Relaxed structures from a DFT study of interstitial N in GeO2 (P42/mnm)

They can include metastable forms and reference structures, such as a clean host or a free molecule. Learned potentials proposed many of the starting structures, and made any amorphous part.

A periodic cell (Ge32NO64, charge -1), relaxed in r2SCAN:
97
Lattice="0 8.8233 -5.7402 8.8233 0 -5.7402 -8.8233 0 -5.7402" pbc="T T T"
O 0.84 7.99 -15.807
O -1.287 7.4 -14.328
Ge -4.359 8.817 -14.349
O 0.949 3.602 -12.92
O -0.832 5.241 -12.905
Ge -2.162 6.593 -12.903
Ge 2.226 6.624 -12.921
O -3.487 7.95 -12.915
O 0.891 7.982 -12.919
O 5.298 7.953 -12.919
O 0.37 1.59 -11.49
O -1.416 3.111 -11.481
Ge -4.403 4.412 -11.48
Ge 0.041 4.369 -11.48
O -3.042 5.752 -11.481
O 1.369 5.777 -11.48
O -1.295 7.45 -11.48
O -5.717 7.482 -11.481
O 3.091 7.479 -11.481
Ge 8.638 8.739 -11.48
Ge -4.356 8.821 -11.483
Ge 0.017 8.817 -11.48
Ge 4.423 8.822 -11.48
O -0.833 5.241 -10.056
O -5.267 5.282 -10.054
Ge -2.162 6.593 -10.058
Ge -6.611 6.656 -10.052
Ge -2.205 2.193 -10.04
Ge 2.349 2.246 -10.041
O -3.538 3.567 -10.046
O 0.944 3.597 -10.042
O 5.349 3.608 -10.027
O 3.597 5.314 -10.022
Ge 2.227 6.625 -10.041
Ge 6.631 6.586 -10.012
O -3.488 7.951 -10.048
O 0.891 7.983 -10.041
O 5.298 7.952 -10.043
O -1.116 0.665 -9.935
Ge 0.009 0.015 -8.614
O -3.099 1.407 -8.594
O 1.356 1.369 -8.621
O 5.722 1.41 -8.628
O -1.286 3.034 -8.628
O -5.706 3.072 -8.636
O 3.117 3.072 -8.586
Ge -8.784 4.405 -8.6
Ge -4.387 4.428 -8.623
Ge 0.039 4.405 -8.621
Ge 4.436 4.427 -8.6
O -7.465 5.786 -8.622
O -3.05 5.756 -8.632
O 1.36 5.784 -8.601
O 5.774 5.756 -8.588
O -1.286 7.399 -8.635
O -5.742 7.497 -8.623
O 3.08 7.498 -8.598
Ge -4.359 8.817 -8.613
O -0.856 0.844 -7.167
O 3.564 0.841 -7.18
O -5.139 0.868 -7.199
Ge -2.182 2.219 -7.181
Ge 2.218 2.188 -7.178
Ge 6.617 2.192 -7.18
Ge -6.471 2.251 -7.179
O -3.477 3.606 -7.194
O 0.901 3.565 -7.175
O 5.283 3.567 -7.175
O -0.849 5.237 -7.184
O -5.228 5.311 -7.199
O 3.557 5.281 -7.167
Ge -2.191 6.588 -7.21
Ge 2.211 6.655 -7.169
O 0.837 7.988 -7.154
N -7.09 1.308 -5.742
O 1.353 1.349 -5.741
O -3.027 1.368 -5.74
O 5.727 1.363 -5.74
O 3.083 3.047 -5.74
O -1.302 3.058 -5.741
O -5.594 3.174 -5.739
Ge 0.029 4.411 -5.741
Ge -4.342 4.465 -5.74
O -3.045 5.772 -5.742
O 1.348 5.787 -5.74
O -1.351 7.363 -5.74
O -0.856 0.845 -4.314
O 3.563 0.841 -4.301
O -5.144 0.863 -4.286
Ge -2.181 2.22 -4.301
Ge 2.216 2.188 -4.303
O 0.901 3.566 -4.307
O -0.85 5.236 -4.297
Ge 0.01 0.016 -2.865
O 1.357 1.37 -2.859
O -1.284 3.032 -2.852
O -1.123 0.66 -1.547

A periodic cell (Ge32NO64, charge +1), relaxed in r2SCAN:
97
Lattice="0 8.8233 -5.7402 8.8233 0 -5.7402 -8.8233 0 -5.7402" pbc="T T T"
Ge -0.015 8.822 -17.201
O 0.862 7.979 -15.769
O 1.331 5.767 -14.336
O -1.379 7.492 -14.347
O 3.057 7.478 -14.334
O 0.757 3.659 -12.875
O -0.888 5.301 -12.905
Ge -2.196 6.609 -12.889
Ge 2.193 6.623 -12.901
O -3.556 7.971 -12.881
O 0.843 7.966 -12.899
O 5.273 7.963 -12.918
O -1.366 3.093 -11.456
Ge -4.417 4.41 -11.455
Ge 4.414 4.427 -11.46
O -3.07 5.768 -11.451
O 1.319 5.778 -11.458
O -5.744 7.493 -11.467
O -1.355 7.482 -11.45
O 3.059 7.472 -11.485
O 1.244 1.428 -11.408
O 2.983 3.171 -11.408
Ge -0.063 4.474 -11.427
Ge -4.342 8.763 -11.354
O 5.357 7.88 -10.203
Ge 6.678 6.558 -10.062
O -0.885 0.845 -10.027
Ge -2.212 2.208 -10.038
Ge 2.187 2.226 -9.985
O -3.581 3.535 -10.013
O 5.258 3.549 -10.028
O 0.828 3.582 -10.015
O -5.269 5.286 -10.027
O -0.878 5.289 -9.997
O 3.568 5.295 -10.029
Ge -6.624 6.622 -10.026
Ge -2.198 6.61 -10.01
Ge 2.202 6.621 -10.04
O -3.531 7.943 -9.968
O 0.879 7.995 -10.012
Ge 4.659 8.584 -8.764
Ge -0.007 0.008 -8.592
Ge 4.4 0.013 -8.576
O -3.04 1.29 -8.612
O 1.327 1.362 -8.575
O 5.76 1.355 -8.592
O -5.827 3.116 -8.559
O -1.366 3.066 -8.593
O 3.049 3.086 -8.574
O 7.47 3.082 -8.594
Ge -4.427 4.417 -8.586
Ge -0.001 4.412 -8.579
Ge 4.405 4.42 -8.592
Ge 8.797 4.44 -8.616
O -3.059 5.742 -8.583
O 1.344 5.776 -8.594
O 5.745 5.789 -8.606
O 3.13 7.434 -8.621
O -1.33 7.472 -8.583
O -5.343 0.84 -7.926
O -0.866 0.857 -7.151
O 3.537 0.877 -7.183
Ge -2.196 2.201 -7.162
Ge 6.613 2.22 -7.159
O -3.604 3.495 -7.158
O 0.862 3.549 -7.156
O 5.269 3.569 -7.159
O -5.275 5.277 -7.153
O -0.846 5.258 -7.155
O 3.556 5.277 -7.15
Ge -2.195 6.607 -7.167
Ge 2.212 6.609 -7.165
O 0.919 8.019 -7.161
Ge 2.197 2.216 -7.139
Ge -6.825 2.417 -7.098
N -5.47 1.055 -6.737
Ge 4.395 0.017 -5.797
Ge 0.002 0.005 -5.715
O -3.074 1.336 -5.724
O 1.346 1.351 -5.709
O 5.763 1.353 -5.743
O -1.359 3.066 -5.725
O 3.061 3.066 -5.709
Ge 0.023 4.391 -5.73
O -3.027 5.711 -5.75
O 1.348 5.774 -5.727
O -1.299 7.439 -5.75
O 3.606 0.811 -4.373
O -0.876 0.857 -4.288
Ge -2.206 2.215 -4.284
Ge 2.234 2.176 -4.267
O 0.859 3.559 -4.286
O -0.847 5.261 -4.305
O -5.272 0.864 -4.243
Ge -0.008 0.018 -2.846
O 1.272 1.435 -2.821
O -0.869 0.862 -1.411

A periodic cell (Ge32NO64, atomic moments summing to 0.8 μB), relaxed in r2SCAN:
97
Lattice="0 8.8233 -5.7402 8.8233 0 -5.7402 -8.8233 0 -5.7402" pbc="T T T"
O 0.868 8.036 -15.829
O 1.347 5.797 -14.368
Ge -4.364 8.813 -14.352
O -1.284 7.401 -14.34
O 0.968 3.605 -12.923
O -0.833 5.236 -12.907
Ge -2.156 6.6 -12.903
Ge 2.224 6.624 -12.923
O -3.487 7.959 -12.916
O 0.894 7.987 -12.922
O 5.301 7.951 -12.917
O 0.397 1.583 -11.539
O -1.372 3.079 -11.482
Ge -4.398 4.42 -11.48
Ge 0.048 4.393 -11.482
O -3.039 5.765 -11.481
O 1.364 5.782 -11.479
O 5.757 5.761 -11.481
O -5.725 7.497 -11.481
O -1.29 7.452 -11.48
O 3.094 7.468 -11.481
Ge 8.584 8.691 -11.478
Ge -4.342 8.817 -11.481
Ge 0.017 8.817 -11.479
Ge 4.421 8.815 -11.48
O -3.522 3.581 -10.051
O -0.833 5.234 -10.055
O -5.263 5.286 -10.058
Ge -2.156 6.599 -10.058
Ge -6.606 6.65 -10.054
O -1.089 0.675 -9.97
Ge -2.215 2.201 -10.042
Ge 2.381 2.263 -9.979
O 0.955 3.587 -10.042
O 5.337 3.599 -10.025
O 3.578 5.288 -10.024
Ge 2.225 6.626 -10.038
Ge 6.614 6.567 -10.01
O -3.488 7.959 -10.044
O 0.895 7.989 -10.035
O 5.302 7.952 -10.043
O -5.681 3.08 -8.673
Ge 0.011 0.01 -8.615
O -3.097 1.398 -8.597
O 1.362 1.378 -8.619
O 5.722 1.401 -8.625
O -1.285 3.023 -8.63
O 3.137 3.078 -8.553
Ge -8.785 4.401 -8.603
Ge -4.374 4.441 -8.627
Ge 0.038 4.4 -8.618
Ge 4.446 4.438 -8.593
O -3.054 5.763 -8.636
O 1.35 5.791 -8.595
O 5.768 5.762 -8.582
O -1.282 7.397 -8.624
O -5.739 7.49 -8.623
O 3.083 7.49 -8.596
Ge -4.365 8.813 -8.609
O -0.855 0.841 -7.174
O 3.559 0.836 -7.178
O -5.175 0.857 -7.191
Ge -2.181 2.215 -7.181
Ge 2.218 2.19 -7.161
Ge 6.605 2.196 -7.177
Ge -6.429 2.278 -7.241
O -3.491 3.596 -7.193
O 0.903 3.567 -7.171
O 5.299 3.578 -7.169
O -0.861 5.224 -7.186
O -5.248 5.285 -7.195
O 3.559 5.283 -7.162
Ge -2.206 6.571 -7.21
Ge 2.215 6.649 -7.166
O 0.864 8.029 -7.132
N -7.15 1.446 -5.753
O 1.348 1.348 -5.74
O -3.034 1.368 -5.739
O 5.72 1.367 -5.737
O -1.304 3.049 -5.74
O 3.092 3.046 -5.739
O -5.605 3.125 -5.734
Ge 0.021 4.408 -5.74
Ge -4.354 4.452 -5.739
O 1.336 5.798 -5.739
O -1.356 7.317 -5.737
O -0.855 0.841 -4.305
O 3.557 0.834 -4.301
O -5.181 0.854 -4.291
Ge -2.18 2.216 -4.298
Ge 2.216 2.188 -4.318
O 0.904 3.567 -4.309
O -0.863 5.222 -4.293
Ge 0.01 0.012 -2.861
O 1.362 1.383 -2.856
O -1.281 3.018 -2.846
O -1.117 0.653 -1.512

A periodic cell (Ge32NO64, atomic moments summing to 0.8 μB), relaxed in r2SCAN:
97
Lattice="0 8.8233 -5.7402 8.8233 0 -5.7402 -8.8233 0 -5.7402" pbc="T T T"
Ge -0.018 8.819 -17.198
O 0.832 7.982 -15.785
O 1.194 5.997 -14.419
O -1.351 7.446 -14.345
Ge -0.012 8.813 -14.335
Ge 4.413 8.818 -14.319
O -0.895 5.242 -12.889
Ge -2.224 6.614 -12.893
Ge 2.165 6.618 -12.928
O -3.536 7.946 -12.903
O 0.853 7.992 -12.883
O 5.264 7.978 -12.894
N 0.943 3.277 -12.54
Ge -4.435 4.407 -11.452
Ge 4.397 4.396 -11.461
O 1.302 5.747 -11.481
O -3.092 5.761 -11.452
O 5.691 5.789 -11.483
O -5.735 7.45 -11.469
O 3.052 7.441 -11.481
O -1.349 7.455 -11.457
O 7.443 7.491 -11.484
O -1.404 3.063 -11.434
Ge -0.067 4.398 -11.396
Ge -4.373 8.78 -11.435
Ge -6.627 6.653 -10.052
Ge 6.556 6.655 -10.054
O -0.889 0.855 -10.023
Ge -2.245 2.187 -10.016
Ge 2.212 2.175 -9.994
O 0.85 3.529 -9.982
O -3.558 3.564 -10.025
O 5.3 3.576 -10.017
O -5.338 5.226 -10.007
O 3.522 5.24 -10.032
O -0.89 5.26 -9.999
Ge -2.22 6.608 -10.017
Ge 2.181 6.6 -10.047
O -3.531 7.956 -10.008
O 0.846 7.957 -10.03
O 5.252 7.97 -10.038
Ge 8.648 4.599 -8.733
O -3.097 1.335 -8.585
O 1.34 1.331 -8.571
O 5.763 1.359 -8.585
O -5.629 2.894 -8.57
O -1.368 3.046 -8.589
O 3.075 3.038 -8.575
O 7.495 3.085 -8.586
Ge -4.44 4.377 -8.585
Ge -0.011 4.389 -8.587
Ge 4.4 4.401 -8.591
O -3.103 5.76 -8.591
O 1.325 5.755 -8.604
O 5.748 5.757 -8.602
O 3.063 7.446 -8.607
O -5.738 7.466 -8.596
O -1.356 7.47 -8.587
Ge -0.006 8.82 -8.59
Ge 4.404 8.795 -8.608
O -7.593 3.96 -7.862
O -0.888 0.839 -7.159
O 3.533 0.849 -7.155
Ge -2.221 2.194 -7.153
O 0.865 3.544 -7.181
O 5.266 3.561 -7.152
O -5.341 5.219 -7.17
O -0.885 5.257 -7.178
O 3.536 5.257 -7.159
Ge -2.234 6.613 -7.167
Ge 2.194 6.61 -7.172
O 0.852 7.965 -7.164
O -5.238 0.746 -7.138
Ge -6.508 2.017 -7.091
Ge 2.198 2.189 -7.14
Ge 6.6 2.21 -7.146
O -3.541 3.566 -7.147
Ge 0.004 4.4 -5.786
Ge -0.013 0.004 -5.718
Ge 4.37 -0.001 -5.728
O -3.073 1.339 -5.712
O 5.726 1.34 -5.721
O 1.325 1.357 -5.705
O -5.66 2.964 -5.668
O -1.351 3.048 -5.736
O 3.062 3.047 -5.712
O 1.322 5.78 -5.75
O -7.392 1.199 -5.64
O 0.818 3.598 -4.366
O -0.964 5.302 -4.42
O -5.247 0.824 -4.265
O 3.512 0.818 -4.292
O -0.871 0.855 -4.279
Ge -2.203 2.213 -4.285
Ge 2.171 2.233 -4.26
O 1.345 1.333 -2.837
O -0.852 0.881 -1.408

A periodic cell (Ge78NO156, charge -1), relaxed in r2SCAN:
235
Lattice="0 13.235 2.8701 -13.235 0 2.8701 8.8233 4.4117 11.4803" pbc="T T T"
O -5.272 0.835 1.434
Ge -2.23 2.185 1.445
O -0.849 5.263 1.431
O -1.141 0.666 1.549
N -11.491 1.3 2.87
O -7.432 1.351 2.87
O -3.143 1.4 2.904
O 1.351 1.358 2.853
O -1.33 3.039 2.863
O -5.729 3.065 2.874
O -10.009 3.182 2.871
Ge -4.402 4.417 2.872
Ge 0.016 4.399 2.858
Ge -8.745 4.466 2.871
O -7.438 5.786 2.87
O -3.054 5.758 2.869
O 1.359 5.763 2.873
O -5.745 7.479 2.87
O -1.335 7.464 2.869
Ge -4.404 8.804 2.869
Ge 0.006 8.815 2.869
O -3.086 10.135 2.87
O -1.405 11.767 2.87
O -9.534 0.886 4.337
Ge -6.593 2.21 4.31
Ge -2.208 2.208 4.308
Ge 2.204 2.183 4.294
Ge -10.892 2.257 4.308
O 0.872 3.55 4.301
O -12.326 3.587 4.307
O -7.892 3.591 4.328
O -3.531 3.578 4.314
O -9.628 5.314 4.324
O -5.258 5.281 4.31
O -0.849 5.257 4.298
Ge -11.011 6.612 4.306
Ge -6.598 6.634 4.316
Ge -2.191 6.608 4.306
Ge 2.218 6.619 4.301
O -3.545 7.947 4.311
O -7.955 7.969 4.31
O 0.87 7.967 4.304
O -9.679 9.695 4.306
O -5.263 9.661 4.31
O -0.871 9.652 4.307
Ge -6.597 11.01 4.308
Ge -2.24 10.98 4.336
O -3.552 12.355 4.313
O 0.806 12.382 4.286
O 3.074 3.047 5.727
O -5.72 3.059 5.747
O -1.337 3.059 5.742
Ge -8.786 4.43 5.745
Ge -4.397 4.418 5.746
Ge 0.011 4.405 5.734
O -3.05 5.758 5.747
O 1.352 5.758 5.732
O -10.167 7.49 5.743
O -1.333 7.464 5.742
O 3.073 7.475 5.738
Ge -8.824 8.836 5.742
Ge -4.406 8.803 5.749
Ge 0.008 8.819 5.74
O -11.894 10.184 5.739
O -7.455 10.153 5.744
O 1.344 10.179 5.73
O -10.152 11.897 5.739
O -5.729 11.862 5.745
Ge -8.783 13.235 5.74
Ge -4.406 13.23 5.748
Ge -0.015 13.247 5.733
O -10.128 3.079 5.766
O -7.452 5.776 5.751
O -5.747 7.476 5.753
O -3.077 10.14 5.764
O -1.33 11.809 5.762
Ge -6.59 2.205 7.176
O 0.87 3.548 7.171
O 5.282 3.545 7.17
O -7.934 3.561 7.179
O -3.538 3.557 7.183
O 3.537 5.242 7.162
O -9.664 5.274 7.177
O -5.26 5.271 7.183
O -0.845 5.263 7.173
Ge -6.611 6.621 7.19
Ge -2.189 6.612 7.182
Ge 2.215 6.608 7.168
O -3.542 7.95 7.187
O -7.96 7.969 7.176
O 0.873 7.959 7.17
O -9.683 9.697 7.175
O -5.258 9.664 7.188
O -0.858 9.653 7.184
O 3.555 9.689 7.168
Ge -6.596 11.014 7.179
Ge -2.195 11.013 7.19
Ge 2.205 11.037 7.16
Ge -11.043 11.063 7.167
O -7.925 12.35 7.173
O -3.535 12.372 7.181
O 0.859 12.383 7.167
O -5.274 14.07 7.189
O -0.874 14.082 7.185
O -5.739 3.052 8.61
O -1.336 3.063 8.614
Ge -8.817 4.401 8.606
Ge -4.403 4.408 8.617
Ge 0.013 4.408 8.608
Ge 4.417 4.403 8.601
O -3.052 5.749 8.613
O -7.477 5.763 8.613
O 1.357 5.756 8.606
O 5.678 5.809 8.576
O -5.749 7.471 8.62
O -1.333 7.458 8.622
O 3.079 7.468 8.596
Ge -8.822 8.833 8.604
Ge -4.396 8.811 8.622
Ge 0.013 8.809 8.609
Ge 4.418 8.826 8.601
O -7.462 10.165 8.614
O -3.052 10.161 8.622
O 1.353 10.172 8.596
O -10.172 11.904 8.598
O -5.733 11.869 8.619
O -1.334 11.876 8.618
O 3.07 11.889 8.596
Ge -8.776 13.222 8.611
Ge -4.398 13.228 8.616
Ge 0.002 13.23 8.608
Ge 4.422 13.23 8.604
O -7.431 14.579 8.626
O -3.062 14.587 8.618
O 1.35 14.575 8.607
O 0.879 3.538 10.037
O 3.551 5.244 10.036
O -5.281 5.258 10.038
O -0.835 5.259 10.049
Ge 2.233 6.614 10.036
Ge 6.594 6.595 10.036
O -7.953 7.984 10.034
O 0.893 7.972 10.038
O 5.269 7.971 10.031
O -0.834 9.681 10.042
O 3.56 9.685 10.036
Ge -6.595 11.013 10.048
Ge 2.215 11.029 10.026
O -7.946 12.363 10.047
O -3.532 12.372 10.047
O 0.867 12.376 10.04
O 5.278 12.362 10.034
O -9.663 14.084 10.038
O -0.851 14.092 10.046
O 3.558 14.081 10.036
Ge -2.197 15.44 10.05
Ge 2.216 15.433 10.036
O -3.547 3.558 10.055
Ge -6.621 6.617 10.05
Ge -2.203 6.591 10.057
O -3.535 7.957 10.053
O -5.254 9.663 10.058
Ge -2.187 11.023 10.055
O -5.251 14.082 10.055
Ge -4.424 4.422 11.489
Ge 0.052 4.396 11.476
Ge 4.412 4.392 11.478
O -3.056 5.768 11.499
O 1.393 5.755 11.463
O 5.709 5.767 11.479
O -5.741 7.449 11.49
O -1.3 7.488 11.455
O 3.101 7.467 11.47
O 7.39 7.515 11.48
Ge -4.391 8.808 11.496
Ge 0.041 8.838 11.476
Ge 4.427 8.823 11.475
O -7.464 10.167 11.478
O -3.046 10.17 11.481
O 1.371 10.186 11.467
O 5.766 10.168 11.476
O -5.738 11.873 11.48
O -1.337 11.896 11.482
O 3.074 11.888 11.466
Ge -4.391 13.222 11.483
Ge 0.008 13.234 11.481
Ge 4.416 13.213 11.471
O 5.746 14.55 11.457
O -7.464 14.576 11.473
O -3.053 14.584 11.488
O 1.357 14.575 11.474
O 3.077 16.282 11.472
O -5.556 5.074 12.8
O -0.708 5.295 12.881
Ge 2.233 6.62 12.91
Ge -2.065 6.667 12.913
O -3.497 7.998 12.917
O 0.933 8.001 12.895
O 5.271 7.974 12.921
O -5.258 9.673 12.92
O -0.802 9.723 12.898
O 3.563 9.691 12.91
Ge -6.6 11.017 12.913
Ge -2.184 11.02 12.92
Ge 2.228 11.042 12.904
Ge 6.633 11.017 12.912
O -3.53 12.373 12.918
O 0.872 12.379 12.915
O 5.277 12.358 12.91
O -5.263 14.066 12.908
O -0.847 14.1 12.918
O 3.558 14.073 12.907
O 7.956 14.063 12.911
Ge -6.605 15.422 12.905
Ge -2.199 15.447 12.924
Ge 2.224 15.421 12.91
Ge 6.585 15.389 12.885
O 5.269 16.763 12.904
O -4.036 5.958 14.343
O -5.745 11.877 14.347
Ge -4.397 13.227 14.349
O 1.362 14.57 14.348
O -5.741 16.22 14.329
O 3.083 16.274 14.346
Ge -4.4 8.785 14.351
O -3.046 10.172 14.353
O -1.332 11.895 14.353
Ge 0.005 13.24 14.355
O -3.061 14.589 14.357
O -1.343 16.313 14.36
Ge 8.603 17.535 14.35
O -3.538 12.377 15.787
Ge -2.217 15.473 15.791
O -3.604 16.791 15.804
O 0.9 16.759 15.789

A periodic cell (Ge78NO156, charge +1), relaxed in r2SCAN:
235
Lattice="0 13.235 2.8701 -13.235 0 2.8701 8.8233 4.4117 11.4803" pbc="T T T"
O -5.273 0.848 1.433
O -0.885 0.844 1.445
Ge -2.214 2.207 1.438
O -0.887 5.299 1.462
O -7.48 1.331 2.867
O -3.073 1.349 2.871
O -11.99 1.425 2.919
O 1.337 1.355 2.882
O -5.771 3.062 2.868
O -1.356 3.068 2.87
O -10.248 3.171 2.92
Ge -8.819 4.436 2.879
Ge -4.412 4.414 2.873
Ge -0.005 4.417 2.872
O -7.468 5.755 2.869
O -3.074 5.767 2.875
O 1.345 5.767 2.869
O -5.751 7.473 2.872
O -1.355 7.486 2.875
Ge -4.388 8.801 2.882
Ge -0.001 8.825 2.872
O -3.061 10.165 2.872
O -1.342 11.88 2.869
Ge -0.023 13.231 2.878
Ge -11.047 2.226 4.342
Ge -6.615 2.213 4.313
Ge -2.209 2.205 4.302
Ge 2.202 2.21 4.315
O -7.979 3.547 4.303
O -12.407 3.583 4.305
O -3.559 3.552 4.304
O 0.859 3.553 4.295
O -9.666 5.299 4.316
O -5.273 5.266 4.307
O -0.859 5.271 4.294
Ge -11.03 6.626 4.308
Ge -6.611 6.617 4.308
Ge -2.201 6.614 4.309
Ge 2.208 6.621 4.302
O -7.956 7.969 4.301
O -3.545 7.957 4.313
O 0.861 7.971 4.303
O -9.671 9.683 4.303
O -5.257 9.669 4.303
O -0.853 9.686 4.306
Ge -6.582 10.995 4.311
Ge -2.204 11.023 4.308
O -3.558 12.369 4.302
O 0.867 12.392 4.301
O -9.678 0.859 4.357
O -5.76 3.068 5.742
O -1.347 3.061 5.73
O 3.069 3.064 5.739
Ge -8.821 4.421 5.745
Ge -4.408 4.413 5.743
Ge 0.004 4.409 5.71
O -7.469 5.761 5.741
O -3.067 5.762 5.74
O 1.351 5.76 5.73
O -10.172 7.485 5.741
O -5.754 7.477 5.742
O -1.349 7.48 5.74
O 3.066 7.481 5.735
Ge -8.82 8.818 5.741
Ge -4.399 8.812 5.745
Ge 0 8.821 5.742
O -11.883 10.185 5.736
O -7.47 10.172 5.742
O -3.064 10.166 5.741
O 1.345 10.173 5.739
O -10.151 11.899 5.733
O -5.76 11.882 5.743
O -1.348 11.882 5.74
Ge -4.406 13.233 5.742
Ge -0.008 13.234 5.744
O -10.178 3.077 5.754
Ge -8.741 13.162 5.861
O 0.863 3.549 7.141
O -0.864 5.277 7.121
Ge -6.612 2.21 7.181
O -7.96 3.557 7.174
O -3.55 3.553 7.176
O 5.288 3.56 7.17
O -9.677 5.276 7.176
O -5.263 5.272 7.179
O 3.562 5.268 7.172
Ge -6.611 6.617 7.178
Ge -2.208 6.621 7.175
Ge 2.213 6.618 7.164
O -7.96 7.968 7.174
O -3.547 7.959 7.178
O 0.858 7.962 7.176
O -9.677 9.693 7.17
O -5.255 9.667 7.177
O -0.859 9.677 7.178
O 3.552 9.682 7.173
Ge -11.033 11.03 7.18
Ge -6.583 10.996 7.188
Ge -2.204 11.025 7.177
Ge 2.202 11.024 7.179
O -7.932 12.345 7.247
O -3.555 12.373 7.174
O 0.855 12.373 7.174
O -5.279 14.09 7.172
O -0.863 14.09 7.175
Ge -0.015 4.427 8.521
O -1.339 3.049 8.586
O -5.746 3.063 8.614
Ge -8.816 4.415 8.608
Ge -4.404 4.413 8.614
Ge 4.424 4.407 8.603
O -7.473 5.763 8.61
O -3.057 5.759 8.619
O 1.363 5.751 8.586
O 5.762 5.761 8.612
O -5.756 7.477 8.612
O -1.348 7.469 8.619
O 3.064 7.48 8.607
Ge -8.823 8.825 8.609
Ge -4.398 8.81 8.615
Ge -0.002 8.816 8.614
Ge 4.41 8.828 8.608
O -7.472 10.165 8.613
O -3.065 10.169 8.611
O 1.348 10.158 8.613
O -10.172 11.888 8.616
O -5.753 11.884 8.613
O -1.35 11.884 8.61
O 3.062 11.884 8.613
Ge -4.413 13.235 8.61
Ge -0.003 13.229 8.608
Ge 4.407 13.239 8.623
O -7.474 14.585 8.617
O -3.069 14.581 8.605
O 1.348 14.578 8.609
Ge -8.838 13.251 8.654
O 0.954 3.46 9.867
O -0.8 5.216 9.959
O -5.273 5.267 10.047
O 3.557 5.262 10.035
Ge -6.618 6.62 10.046
Ge 2.21 6.614 10.028
Ge 6.607 6.628 10.048
O -7.967 7.966 10.045
O 5.262 7.969 10.047
O -5.289 9.701 10.021
O -0.858 9.681 10.049
O 3.549 9.679 10.047
Ge -6.631 11.044 10.046
Ge -2.209 11.029 10.045
Ge 2.203 11.023 10.045
O -3.554 12.379 10.045
O 0.852 12.358 10.039
O 5.269 12.378 10.046
O -5.27 14.095 10.043
O -0.856 14.085 10.042
O 3.561 14.086 10.049
Ge -2.206 15.434 10.034
Ge 2.215 15.432 10.035
O -3.525 3.577 10.061
Ge -2.182 6.592 10.062
O 0.837 7.938 10.059
O -3.56 7.976 10.058
O -7.973 12.385 10.059
O -9.688 14.101 10.07
Ge 0.255 4.163 11.309
Ge -4.467 8.879 11.45
Ge -4.418 4.422 11.487
Ge 4.417 4.41 11.475
O 1.381 5.697 11.458
O -3.131 5.837 11.514
O 5.753 5.763 11.48
O -5.769 7.491 11.482
O -1.407 7.52 11.516
O 3.052 7.472 11.476
O 7.459 7.494 11.487
Ge -0.008 8.828 11.487
Ge 4.409 8.828 11.482
O -7.485 10.18 11.477
O -3.079 10.18 11.481
O 1.35 10.158 11.487
O 5.749 10.18 11.486
O -5.768 11.897 11.477
O -1.349 11.884 11.482
O 3.068 11.883 11.48
O 7.467 11.898 11.486
Ge -4.417 13.237 11.479
Ge 0.004 13.221 11.472
Ge 4.423 13.224 11.474
O 1.386 14.533 11.459
O -7.473 14.585 11.484
O -3.069 14.583 11.476
O 5.764 14.58 11.481
O 3.114 16.26 11.459
O -0.921 5.247 12.154
O -5.282 5.271 12.924
Ge 2.223 6.611 12.909
O 0.821 7.917 12.921
O 5.259 7.963 12.917
O -3.662 8.077 12.929
O -5.311 9.723 12.913
O -0.861 9.691 12.922
O 3.548 9.677 12.918
Ge -6.635 11.047 12.917
Ge -2.217 11.039 12.917
Ge 2.212 11.027 12.915
Ge 6.602 11.046 12.922
O -3.558 12.384 12.917
O 0.866 12.372 12.916
O 5.272 12.375 12.916
O -5.268 14.098 12.917
O -0.851 14.085 12.902
O 3.583 14.065 12.924
O 7.971 14.1 12.918
Ge -6.611 15.445 12.917
Ge -2.203 15.433 12.896
Ge 2.282 15.365 12.882
Ge 6.62 15.436 12.915
O 5.274 16.782 12.917
Ge -2.415 6.831 12.972
N -1.051 5.46 13.343
O -1.351 11.893 14.349
Ge 0.002 13.228 14.344
O -3.062 14.593 14.346
O 1.347 14.597 14.341
O -1.278 16.248 14.32
O 3.048 16.3 14.341
Ge -4.484 8.895 14.381
O -3.082 10.188 14.358
Ge -4.416 13.238 14.352
O -5.746 16.298 14.358
O -3.551 12.388 15.787
Ge -2.196 15.423 15.776
O -3.503 16.829 15.788
O 0.868 16.783 15.803
